Cubic Nb6AlPb from first principles

This crystal was derived from Nb3Al (Pm-3n) by replacing 50% of the Al by Sn in an ordered pattern, then replacing Sn by Pb.

Structure relaxed by r2SCAN in the program VASP. Relaxed separately: the hybrid HSE06 (VASP), PBEsol (GPAW) and the machine-learned potential PET-MAD-S 1.6.

Computing times, on virtual CPUs of a shared AMD EPYC server
Method | k-points | One run
r2SCAN (VASP) | 8×8×8 | not given
r2SCAN (GPAW) | 8×8×8 | 3.4 min on 8 CPUs
PBEsol (GPAW) | 8×8×8 | 3.4 min on 2 CPUs
mBEEF (VASP) | 8×8×8 | not given
SCAN (VASP) | 8×8×8 | not given
HSE03 (VASP) | 6×6×6 | not given
HSE06 (VASP) | 6×6×6 | not given
PET-MAD-S 1.6 | n/a | under 1 s on 1 CPU
One run is the wall time to compute the 8-atom cell from scratch, at fixed geometry with those k-points, plus any analysis of its bands, orbitals and charges, which differs between methods. HSE03 (VASP) takes its exact exchange from every second k-point along each axis. HSE06 (VASP) takes its exact exchange from every second k-point along each axis.

HSE06 tends to make a metal's bands too wide and its moments too large, so a GGA is often nearer to measurement. The density of states is a broadened average over interpolated bands, and can be 20% or more from the value at the Fermi level itself.

The crystal is cubic (Pm-3). Its primitive cell in fractional coordinates:
a, b, c = 5.267, 5.267, 5.267 Å; α, β, γ = 90°, 90°, 90°
Pb 0 0 0
Al 0.5 0.5 0.5
Nb 0.2606 0 0.5
Nb 0.7394 0 0.5
Nb 0 0.5 0.2606
Nb 0 0.5 0.7394
Nb 0.5 0.7394 0
Nb 0.5 0.2606 0

At 0 K, PET-MAD-S 1.6 finds no imaginary vibration in a supercell of 64 atoms.

Formation energy (eV/atom): r2SCAN gives −0.096, HSE06 gives −0.127, PBEsol gives −0.067, PET-MAD-S 1.6 gives −0.109
Volume per atom (Å³): r2SCAN gives 18.26, HSE06 gives 17.98, PBEsol gives 17.80, PET-MAD-S 1.6 gives 18.44
Bulk modulus (GPa): PET-MAD-S 1.6 gives 135
Density of states at E_F (states/eV per atom): r2SCAN gives 1.34, HSE06 gives 0.83, PBEsol gives 1.39

It has no band gap in r2SCAN, and the states at the Fermi level are mainly Nb d. It has none in HSE03 or HSE06 either.